Magnetic moments of Gd2HfRh5B2 (P4/mbm)

The starting structure is that of Hf3Ir5B2 (P4/mbm), with the Hf on one of its sites replaced by Gd, and Ir replaced by Rh.

Method
VASP relaxed the atoms and the lattice in PBE+U, with PBE PAW potentials (B, Rh_pv, Gd, Hf_pv), a 520 eV cutoff, Gaussian smearing of 0.1 eV, U = 6 eV on Gd f and 3×3×8 k-points along the computed cell's own vectors. The spins are collinear and spin–orbit coupling is left out, so no moment has an orbital part. An atom's moment is the part within a sphere round it, so the atoms' moments needn't add up to the cell's. In a test, a search of spin orders like the one below ended with antiparallel spins for three in four known antiferromagnets, and with parallel ones for seven in eight ferromagnets.

Computing times, on virtual CPUs of a shared Intel Xeon server
Method | k-points | Work | Runs | Total CPU time
PBE+U (VASP) | 3×3×8 | 1 cell of 20 atoms, relaxed | 5 | 9.8 h
A total includes any relaxation, mostly from another method's geometry, and further runs for band edges, spin states, other properties or references, whose cells and meshes can differ.

The PBE+U formation energy is against the pure elements, each relaxed by the same method, and has no fitted corrections. In a test on known compounds, such values lay typically 0.05 eV per atom from measured enthalpies, and over 0.18 in one case of ten. It doesn't show whether the crystal is stable against other compounds.

Structure
The crystal is tetragonal (P4/mbm). Its 20-atom cell in POSCAR format:
Gd2HfRh5B2
1.0
9.7168 0 0
0 9.7168 0
0 0 3.26
B Rh Gd Hf
4 10 4 2
Direct
0.3811 0.8811 0
0.1189 0.3811 0
0.8811 0.6189 0
0.6189 0.1189 0
0.2251 0.9296 0.5
0.9296 0.7749 0.5
0.4296 0.7251 0.5
0.5704 0.2749 0.5
0.7251 0.5704 0.5
0.2749 0.4296 0.5
0.0704 0.2251 0.5
0 0.5 0.5
0.5 0 0.5
0.7749 0.0704 0.5
0.1753 0.6753 0
0.3247 0.1753 0
0.8247 0.3247 0
0.6753 0.8247 0
0.5 0.5 0
0 0 0

Spin moments in μB, in the same order of atoms:
PBE+U: −0.01 −0.01 −0.01 −0.01 −0.05 −0.05 −0.05 −0.05 −0.05 −0.05 −0.05 −0.06 −0.06 −0.05 6.90 6.90 6.90 6.90 −0.01 −0.01

Results
Net spin moment of the 20-atom cell: PBE+U gives 28.13 μB
Formation energy: PBE+U gives −0.767 eV/atom
Volume: PBE+U gives 15.39 Å³ per atom

In PBE+U the state given has parallel spins, and no gap or one of under 0.1 eV. Its spins started with sizes of 7 μB on Gd. The crystal was first relaxed from a start with parallel spins, and two other patterns of signs were then tried at that geometry. The first state is the one given. The nearest other had antiparallel spins that don't cancel, with a net moment of 14.05 μB for this cell, and lay 2 meV per atom of Gd above it. So small a difference leaves the true order open. The relaxation kept the symmetry of the atoms and their starting spins. Any distortions of under 0.02 Å were then averaged out.